Computed properties of AlPd6Au (P4/mmm)

AlPd6Au was built from MgPd6Au (P4/mmm; itself made from MgPd3 by substitution) by replacing Mg by Al.

We optimised the atoms and lattice with plane-wave PBEsol in Quantum ESPRESSO, keeping the symmetry. For comparison we relaxed it with the machine-learned potential SevenNet-0.

Computing times, on virtual CPUs of a shared server
Method | k-points | One run
PBEsol (Quantum ESPRESSO) | 10×10×5 | 2.8 min on 8 CPUs
SevenNet-0 | n/a | under 1 s on 1 CPU
One run is the wall time to compute the 8-atom cell from scratch, at fixed geometry with those k-points, plus any analysis of its bands, orbitals and charges, which differs between methods.

The density of states is a broadened average over interpolated bands, and can be 20% or more from the value at the Fermi level itself.

Property | PBEsol | SevenNet-0
Formation energy (eV/atom) | −0.347 | −0.360
Volume per atom (Å³) | 14.71 | 15.64
Bulk modulus (GPa) | n/a | 152
Density of states at E_F (states/eV per atom) | 0.93 | n/a

It has no band gap in PBEsol, and the states at the Fermi level are mainly Pd d.

At 0 K, SevenNet-0 finds no imaginary vibration in a supercell of 32 atoms.

The crystal is tetragonal (P4/mmm). Its primitive cell in JSON:
{"lattice_angstrom": [[0.0, -2.7687, 2.7687], [0.0, 2.7687, 2.7687], [-7.6769, 0.0, 0.0]], "species": ["Al", "Pd", "Pd", "Pd", "Pd", "Pd", "Pd", "Au"], "fractional": [[0.0, 0.0, 0.0], [0.5, 0.5, 0.0], [0.5, 0.0, 0.2404], [0.0, 0.5, 0.2404], [0.5, 0.5, 0.5], [0.5, 0.0, 0.7596], [0.0, 0.5, 0.7596], [0.0, 0.0, 0.5]]}